Relaxed structures: YAuCuIn

The outermost plane of Au on both faces of a (110) film of YAuCuIn was replaced by Ag, Cd or Pt. The film has 16 atoms in its cell. They relaxed, at the in-plane lattice that an earlier step gave it.

A (110) film of YAuCuIn, about 10 Å thick, relaxed in PBEsol:
16
Lattice="6.7312 0 0 0 4.7597 0 0 0 20.1402" pbc="T T F"
Y 3.372 2.38 6.354
In 6.706 2.38 6.391
Au 1.589 0 6.592
Cu 5.214 0 6.631
Cu 1.713 2.38 8.658
Au 5.006 2.38 8.725
In 3.341 0 8.879
Y 6.715 0 9.03
Y 3.349 2.38 11.11
In 6.706 2.38 11.261
Au 1.64 0 11.416
Cu 5.078 0 11.482
Cu 1.848 2.38 13.509
Au 4.955 2.38 13.548
In 3.341 0 13.749
Y 0.007 0 13.786

A (110) film of YAuCuIn, about 10 Å thick, relaxed in r2SCAN:
16
Lattice="6.7312 0 0 0 4.7597 0 0 0 20.1402" pbc="T T F"
In 6.651 2.38 5.826
Y 3.337 2.38 6.304
Au 1.379 0 6.641
Cu 5.408 0 6.728
Cu 1.386 2.38 8.326
Au 5.331 2.38 8.447
In 3.394 0 8.61
Y 0.041 0 9.419
Y 3.406 2.38 10.721
In 0.028 2.38 11.53
Au 1.965 0 11.693
Cu 4.751 0 11.814
Cu 2.042 2.38 13.412
Au 4.744 2.38 13.499
Y 6.702 0 13.837
In 3.285 0 14.314

A (110) film of YAuCuIn, about 10 Å thick, with Ag for the outermost Au, relaxed in PBEsol:
16
Lattice="6.7312 0 0 0 4.7597 0 0 0 20.4321" pbc="T T F"
In 6.685 2.38 6.107
Y 3.435 2.38 6.55
Ag 1.343 0 6.791
Cu 5.34 0 6.931
Cu 1.418 2.38 8.498
Au 5.359 2.38 8.693
In 3.329 0 8.788
Y 0.017 0 9.569
Y 3.383 2.38 10.863
In 6.695 2.38 11.644
Au 1.994 0 11.739
Cu 4.783 0 11.934
Cu 1.974 2.38 13.501
Ag 4.708 2.38 13.641
Y 0.069 0 13.882
In 3.319 0 14.325

A (110) film of YAuCuIn, about 10 Å thick, with Ag for the outermost Au, relaxed in r2SCAN:
16
Lattice="6.7312 0 0 0 4.7597 0 0 0 20.4321" pbc="T T F"
In 6.68 2.38 5.98
Y 3.445 2.38 6.451
Ag 1.321 0 6.722
Cu 5.347 0 6.864
Cu 1.413 2.38 8.407
Au 5.377 2.38 8.624
In 3.322 0 8.712
Y 0.02 0 9.599
Y 3.386 2.38 10.833
In 6.687 2.38 11.72
Au 2.012 0 11.808
Cu 4.778 0 12.025
Cu 1.981 2.38 13.568
Ag 4.687 2.38 13.71
Y 0.079 0 13.981
In 3.315 0 14.452

A (110) film of YAuCuIn, about 10 Å thick, with Cd for the outermost Au, relaxed in PBEsol:
16
Lattice="6.7312 0 0 0 4.7597 0 0 0 20.4321" pbc="T T F"
Cd 1.48 0 5.969
Cu 5.112 0 6.724
Y 3.374 2.38 6.712
In 6.719 2.38 6.698
Y 0.067 0 8.969
In 3.375 0 8.986
Cu 1.728 2.38 9.047
Au 5.07 2.38 9.1
Au 1.704 0 11.332
Cu 5.093 0 11.385
In 0.01 2.38 11.446
Y 3.433 2.38 11.463
Y 0.008 0 13.72
In 3.353 0 13.734
Cu 1.746 2.38 13.708
Cd 4.846 2.38 14.463

A (110) film of YAuCuIn, about 10 Å thick, with Cd for the outermost Au, relaxed in r2SCAN:
16
Lattice="6.7312 0 0 0 4.7597 0 0 0 20.4321" pbc="T T F"
Cd 1.45 0 5.802
Cu 5.165 0 6.602
Y 3.376 2.38 6.642
In 6.71 2.38 6.649
Y 0.058 0 8.917
In 3.374 0 8.967
Cu 1.759 2.38 9.017
Au 5.032 2.38 9.114
Au 1.667 0 11.318
Cu 5.125 0 11.415
In 0.008 2.38 11.465
Y 3.424 2.38 11.515
Y 0.011 0 13.79
In 3.345 0 13.783
Cu 1.8 2.38 13.83
Cd 4.815 2.38 14.63

A (110) film of YAuCuIn, about 10 Å thick, with Pt for the outermost Au, relaxed in PBEsol:
16
Lattice="6.7312 0 0 0 4.7597 0 0 0 20.4321" pbc="T T F"
In 6.72 2.38 6.236
Y 3.24 2.38 6.561
Cu 5.445 0 6.888
Pt 1.421 0 7.002
Cu 1.392 2.38 8.637
Au 5.235 2.38 8.664
In 3.43 0 8.85
Y 0.042 0 9.471
Y 3.407 2.38 10.961
In 0.064 2.38 11.582
Au 1.87 0 11.768
Cu 4.758 0 11.795
Pt 4.787 2.38 13.43
Cu 2.079 2.38 13.544
Y 6.605 0 13.871
In 3.354 0 14.196

A (110) film of YAuCuIn, about 10 Å thick, with Pt for the outermost Au, relaxed in r2SCAN:
16
Lattice="6.7312 0 0 0 4.7597 0 0 0 20.4321" pbc="T T F"
In 6.698 2.38 6.112
Y 3.237 2.38 6.46
Cu 5.459 0 6.837
Pt 1.406 0 6.943
Cu 1.387 2.38 8.542
Au 5.25 2.38 8.594
In 3.431 0 8.776
Y 0.057 0 9.497
Y 3.422 2.38 10.935
In 0.065 2.38 11.656
Au 1.884 0 11.838
Cu 4.753 0 11.89
Pt 4.771 2.38 13.489
Cu 2.093 2.38 13.596
Y 6.603 0 13.972
In 3.332 0 14.32
